Relaxed structures: BaTiSi3O9

In BaTiSi3O9, every Ti atom was replaced by Ge or Zr. Each began in the structure of BaTiSi3O9, and the atoms and the lattice relaxed within its symmetry.

BaZrSi3O9 (P-6c2), relaxed in PBE (VASP):
{"group": "P-6c2", "cell": {"a": 6.852, "c": 10.151}, "sites": [["Ba", "2a", 0, 0, 0], ["O", "6k", 0.1376, 0.4205, 0.75], ["O", "12l", 0.4078, 0.0859, 0.1168], ["Si", "6k", 0.0538, 0.4448, 0.25], ["Zr", "2e", "2/3", "1/3", 0]]}

BaZrSi3O9 (P-6c2), held on the lattice of BaTiSi3O9, relaxed in PBE (VASP):
{"group": "P-6c2", "cell": {"a": 6.724, "c": 9.901}, "sites": [["Ba", "2a", 0, 0, 0], ["O", "6k", 0.1309, 0.4172, 0.75], ["O", "12l", 0.4004, 0.086, 0.115], ["Si", "6k", 0.054, 0.4404, 0.25], ["Zr", "2e", "2/3", "1/3", 0]]}
